Relaxed structures: Fe5Pb

In Fe5Pb, the spins of the Fe atoms were started parallel, alternating in sign from one plane of Fe to the next, or absent. The atoms, the lattice and the sizes of the moments relaxed in each state.

Fe5Pb (P4/mmm), spins ferromagnetic, relaxed in PBEsol (our DFT code):
{"group": "P4/mmm", "cell": {"a": 3.064, "c": 8.535}, "sites": [["Fe", "1a", 0, 0, 0], ["Fe", "2g", 0, 0, 0.2878], ["Fe", "2h", 0.5, 0.5, 0.1521], ["Pb", "1d", 0.5, 0.5, 0.5]]}

Fe5Pb (P4/mmm), spins ferromagnetic, relaxed in r2SCAN (VASP):
{"group": "P4/mmm", "cell": {"a": 3.082, "c": 9.043}, "sites": [["Fe", "1a", 0, 0, 0], ["Fe", "2g", 0, 0, 0.2785], ["Fe", "2h", 0.5, 0.5, 0.1484], ["Pb", "1d", 0.5, 0.5, 0.5]]}

Fe5Pb (started in P4/mmm), spins alternating (110) planes, relaxed in PBEsol (our DFT code):
{"group": "Cmmm", "cell": {"a": 4.079, "b": 4.23, "c": 9.139}, "sites": [["Fe", "2a", 0, 0, 0], ["Fe", "4k", 0, 0, 0.279], ["Fe", "4l", 0, 0.5, 0.1451], ["Pb", "2c", 0, 0.5, 0.5]]}

Fe5Pb (started in P4/mmm), spins alternating (110) planes, relaxed in r2SCAN (VASP):
{"group": "Cmmm", "cell": {"a": 4.258, "b": 4.504, "c": 9.042}, "sites": [["Fe", "2a", 0, 0, 0], ["Fe", "4k", 0, 0, 0.2838], ["Fe", "4l", 0, 0.5, 0.1506], ["Pb", "2c", 0, 0.5, 0.5]]}

Fe5Pb (P4/mmm), no spin, relaxed in PBEsol (our DFT code):
{"group": "P4/mmm", "cell": {"a": 2.913, "c": 8.711}, "sites": [["Fe", "1a", 0, 0, 0], ["Fe", "2g", 0, 0, 0.2763], ["Fe", "2h", 0.5, 0.5, 0.132], ["Pb", "1d", 0.5, 0.5, 0.5]]}

Fe5Pb (P4/mmm), no spin, relaxed in r2SCAN (VASP):
{"group": "P4/mmm", "cell": {"a": 2.922, "c": 8.773}, "sites": [["Fe", "1a", 0, 0, 0], ["Fe", "2g", 0, 0, 0.2745], ["Fe", "2h", 0.5, 0.5, 0.1317], ["Pb", "1d", 0.5, 0.5, 0.5]]}
